Relaxed structures: RhNi4

Films of RhNi4 with (110) faces were cut to different thicknesses. Each has the bulk's composition, and bare surfaces. Indices refer to the conventional cell of the ordered crystal (I4/m). On the cubic axes of the simpler crystal in which Ni and Rh aren't told apart, (110) is of the type {210}. The in-plane lattice was held at the bulk's, and all atoms relaxed.

RhNi4 (I4/m), spin-polarized, relaxed in PBEsol:
{"group": "I4/m", "cell": {"a": 5.611, "c": 3.537}, "sites": [["Ni", "8h", 0.0984, 0.6964, 0.5], ["Rh", "2a", 0, 0, 0]]}

The (110) surface of RhNi4 (I4/m), 4.0 Å film, spin-polarized, relaxed in PBEsol:
5
Lattice="3.537 0 0 -1.7685 3.9674 0 0 0 16.1896" pbc="T T F"
Ni 1.769 3.138 6.619
Ni 0 1.594 7.328
Rh 1.769 0 8.095
Ni 1.769 2.373 8.862
Ni 0 0.83 9.57

The (110) surface of RhNi4 (I4/m), 4.0 Å film, spin-polarized, relaxed in r2SCAN:
5
Lattice="3.5535 0 0 -1.7767 3.9885 0 0 0 16.1896" pbc="T T F"
Ni 1.777 3.167 6.601
Ni 0 1.58 7.352
Rh 1.777 0 8.095
Ni 1.777 2.409 8.838
Ni 0 0.821 9.588

The (110) surface of RhNi4 (I4/m), 7.9 Å film, spin-polarized, relaxed in PBEsol:
10
Lattice="3.537 0 0 -1.7685 3.9674 0 0 0 20.157" pbc="T T F"
Ni 1.769 3.076 6.643
Ni 0 1.577 7.393
Rh 1.769 0.013 8.026
Ni 1.769 2.356 8.932
Ni 0 0.784 9.73
Ni 0 3.184 10.428
Ni 1.769 1.611 11.225
Rh 1.769 3.954 12.132
Ni 0 2.39 12.764
Ni 1.769 0.891 13.514

The (110) surface of RhNi4 (I4/m), 7.9 Å film, spin-polarized, relaxed in r2SCAN:
10
Lattice="3.5535 0 0 -1.7767 3.9885 0 0 0 20.157" pbc="T T F"
Ni 1.777 3.113 6.615
Ni 0 1.59 7.384
Rh 1.777 0.018 8.009
Ni 1.777 2.364 8.928
Ni 0 0.789 9.739
Ni 0 3.2 10.418
Ni 1.777 1.624 11.229
Rh 1.777 3.971 12.148
Ni 0 2.398 12.773
Ni 1.777 0.875 13.542

The (110) surface of RhNi4 (I4/m), 11.9 Å film, spin-polarized, relaxed in PBEsol:
15
Lattice="3.537 0 0 -1.7685 3.9674 0 0 0 24.1244" pbc="T T F"
Ni 1.769 3.078 6.645
Ni 0 1.584 7.379
Rh 1.769 0.019 8.031
Ni 1.769 2.364 8.934
Ni 0 0.793 9.707
Ni 0 3.16 10.449
Ni 1.769 1.594 11.255
Rh 0 0 12.062
Ni 0 2.373 12.869
Ni 1.769 0.807 13.676
Ni 1.769 3.174 14.417
Ni 0 1.604 15.191
Rh 0 3.948 16.094
Ni 1.769 2.384 16.745
Ni 0 0.889 17.479
